Relaxed structures: NbW

Films of NbW with (100) faces were cut to different thicknesses. Each has the bulk's composition, and bare surfaces. The in-plane lattice was held at the bulk's, and all atoms relaxed.

NbW (Cmmm), relaxed in PBEsol (GPAW):
{"group": "Cmmm", "cell": {"a": 3.203, "b": 4.514, "c": 4.537}, "sites": [["Nb", "2c", 0, 0.5, 0.5], ["W", "2a", 0, 0, 0]]}

The (100) surface of NbW (Cmmm), 4.8 Å film, relaxed in PBEsol (GPAW):
6
Lattice="4.5369 0 0 0 4.5142 0 0 0 16.204" pbc="T T F"
Nb 2.268 0 6.628
W 0 2.257 6.754
W 0 0 8.102
Nb 2.268 2.257 8.102
W 0 2.257 9.45
Nb 2.268 0 9.576

The (100) surface of NbW (Cmmm), 6.4 Å film, relaxed in PBEsol (GPAW):
8
Lattice="4.5369 0 0 0 4.5142 0 0 0 17.806" pbc="T T F"
Nb 2.268 0 6.518
W 0 2.257 6.748
W 0 0 8.051
Nb 2.268 2.257 8.067
Nb 2.268 0 9.739
W 0 2.257 9.755
W 0 0 11.058
Nb 2.268 2.257 11.288

The (100) surface of NbW (Cmmm), 8.0 Å film, relaxed in PBEsol (GPAW):
10
Lattice="4.5369 0 0 0 4.5142 0 0 0 19.408" pbc="T T F"
Nb 2.268 0 6.55
W 0 2.257 6.767
W 0 0 8.081
Nb 2.268 2.257 8.061
Nb 2.268 0 9.704
W 0 2.257 9.704
W 0 0 11.327
Nb 2.268 2.257 11.347
W 0 2.257 12.641
Nb 2.268 0 12.858

The (100) surface of NbW (Cmmm), 9.6 Å film, relaxed in PBEsol (GPAW):
12
Lattice="4.5369 0 0 0 4.5142 0 0 0 21.01" pbc="T T F"
Nb 2.268 0 6.522
W 0 2.257 6.743
W 0 0 8.079
Nb 2.268 2.257 8.086
Nb 2.268 0 9.66
W 0 2.257 9.706
W 0 0 11.304
Nb 2.268 2.257 11.35
Nb 2.268 0 12.924
W 0 2.257 12.931
W 0 0 14.267
Nb 2.268 2.257 14.488
